Relaxed structures: HfTaSi2

One point defect at a time was put into HfTaSi2: Hf vacancy; Ta-on-Hf antisite; Ta vacancy. The perfect cell has 28 atoms. Its lattice was held, and the atoms relaxed.

A neutral Hf vacancy in HfTaSi2 (R-3m), 28-atom cell, relaxed in PBEsol (VASP):
{"group": "R-3", "cell": {"a": 9.691, "c": 18.108}, "sites": [["Hf", "18f", 0.0635, 0.2485, 0.1768], ["Si", "6c", 0, 0, 0.2756], ["Si", "18f", 0.019, 0.1651, 0.4092], ["Si", "18f", 0.0584, 0.2307, 0.912], ["Ta", "3a", 0, 0, 0], ["Ta", "18f", 0.0333, 0.2782, 0.674]]}

A neutral Ta-on-Hf antisite in HfTaSi2 (R-3m), 28-atom cell, relaxed in PBEsol (VASP):
{"group": "R-3", "cell": {"a": 9.691, "c": 18.108}, "sites": [["Hf", "18f", 0.0494, 0.2394, 0.1674], ["Si", "6c", 0, 0, 0.2544], ["Si", "18f", 0.0434, 0.2305, 0.4139], ["Si", "18f", 0.049, 0.2378, 0.9197], ["Ta", "3a", 0, 0, 0], ["Ta", "3b", 0, 0, 0.5], ["Ta", "18f", 0.0443, 0.2401, 0.6676]]}

A neutral Ta vacancy in HfTaSi2 (R-3m), 28-atom cell, relaxed in PBEsol (VASP):
{"group": "R-3", "cell": {"a": 9.691, "c": 18.108}, "sites": [["Hf", "3b", 0, 0, 0.5], ["Hf", "18f", 0.0408, 0.2392, 0.1684], ["Si", "6c", 0, 0, 0.2506], ["Si", "18f", 0.0374, 0.2102, 0.9296], ["Si", "18f", 0.0495, 0.2389, 0.4134], ["Ta", "18f", 0.0484, 0.2358, 0.6687]]}
